Crystal record: Mn3Ir3Sn2 (P4mm)

Mn3Ir3Sn2 was modelled from Mn3Co3Sn2 (P4mm; itself made from Fe3Sn by substitution) by replacing Co by Ir.

How was it computed?
The geometry is from PBEsol (VASP, 500 eV cutoff) under symmetry constraints. Single-point runs followed with r2SCAN (VASP). Values from the machine-learned potential PET-OMat-S follow a separate relaxation.

Computing times, on virtual CPUs of a shared server
Method | k-points | One run
PBEsol (VASP) | 9×9×5 | 4.3 min on 2 CPUs
r2SCAN (VASP) | 9×9×5 | 7.7 min on 4 CPUs
PET-OMat-S | n/a | under 1 s on 1 CPU
One run is the wall time to compute the 8-atom cell from scratch, at fixed geometry with those k-points, plus any analysis of its bands, orbitals and charges, which differs between methods.

The density of states is a broadened average over interpolated bands, and can be 20% or more from the value at the Fermi level itself. The formation energy's elemental references include antiferromagnetic fcc Mn. The spins were started parallel, and another order may lie lower.

Where are the atoms?
The crystal is tetragonal (P4mm). Its primitive cell in extended XYZ format, in Å:
8
Lattice="3.956 0 0 0 0 -3.956 0 7.5551 0" pbc="T T T"
Mn 1.978 1.895 0
Mn 0 1.895 -1.978
Mn 1.978 3.829 -1.978
Ir 1.978 0.169 -1.978
Ir 1.978 5.606 0
Ir 0 5.606 -1.978
Sn 0 7.506 0
Sn 0 3.715 0

What is known of its stability?
At 0 K, PET-OMat-S finds no imaginary vibration in a supercell of 32 atoms. In PBEsol it is unstable against its elements.

What does the calculation predict?
Property | PBEsol | PET-OMat-S | r2SCAN
Formation energy (eV/atom) | 0.033 | −0.007 | n/a
Spin moment per atom (μB) | 1.05 | n/a | 1.29
Volume per atom (Å³) | 14.78 | 15.49 | n/a
Bulk modulus (GPa) | n/a | 124 | n/a
Density of states at E_F (states/eV per atom) | 0.90 | n/a | 0.63

It has no band gap in PBEsol, and the states at the Fermi level are mainly Mn d and Ir d.